Orthorhombic CoPt2Ni5 from first principles

This crystal was modelled from MnFe2Ni5 (Cmmm; itself made from Ni3Fe by substitution) by replacing Mn by Co, then replacing Fe by Pt.

Method
VASP relaxed the cell in PBEsol, with PBE PAW potentials (Co, Ni, Pt), a 450 eV cutoff, Gaussian smearing of 0.1 eV. That geometry also served for r2SCAN (VASP) and OFR2 (VASP). A copy was also relaxed with the machine-learned potential PET-OMat-S.

Computing times, on virtual CPUs of a shared AMD EPYC server
Method | k-points | One run
PBEsol (VASP) | 9×9×8 | not given
r2SCAN (VASP) | 9×9×8 | not given
OFR2 (VASP) | 9×9×8 | not given
PET-OMat-S | n/a | under 1 s on 1 CPU
PBEsol+DMFT (w2dynamics) | 10×10×8 | 15 min on 16 CPUs
One run is the wall time to compute the 8-atom cell from scratch, at fixed geometry with those k-points, plus any analysis of its bands, orbitals and charges, which differs between methods. DMFT's k-points and times are for primitive cells, which can have fewer atoms, and one run covers its bands and all the iterations of its loop.

OFR2 is an orbital-free form of r2SCAN, made for metals, which takes the density's Laplacian in place of the kinetic energy density. The density of states is a broadened average over interpolated bands, and can be 20% or more from the value at the Fermi level itself. The spins were started parallel, and another order may lie lower.

Properties
Property | Method and value
Formation energy (eV/atom) | PBEsol gives −0.060, PET-OMat-S gives −0.069
Spin moment per atom (μB) | PBEsol gives 0.71, r2SCAN gives 0.83, OFR2 gives 0.73
Volume per atom (Å³) | PBEsol gives 11.66, PET-OMat-S gives 12.11
Bulk modulus (GPa) | PET-OMat-S gives 193
Density of states at E_F (states/eV per atom) | PBEsol gives 1.39, r2SCAN gives 1.05, OFR2 gives 1.26

It has no band gap in PBEsol, and the states at the Fermi level are mainly Ni d. Dynamical mean-field theory (PBEsol+DMFT in w2dynamics; U = 7.3 eV and J = 0.88 eV on Co d; U = 8.5 eV and J = 0.93 eV on Ni d) describes the paramagnet at 600 K. Such results depend on U and J. The paramagnet is a metal whose quasiparticles are damped, so its mass enhancement is rough. It has a mass enhancement of 2.3 and unscreened d moments of up to 1.3 μB.

Stability
At 0 K, PET-OMat-S finds no imaginary vibration in a supercell of 64 atoms.

Structure
The crystal is orthorhombic (Cmmm). Its primitive cell in extended XYZ format, in Å:
8
Lattice="2.5483 -3.5936 0 2.5483 3.5936 0 0 0 5.0925" pbc="T T T"
Co 0 0 2.546
Pt 0 0 0
Pt 2.548 0 2.546
Ni 2.548 0 0
Ni 1.274 1.797 1.283
Ni 1.274 -1.797 1.283
Ni 1.274 -1.797 3.809
Ni 1.274 1.797 3.809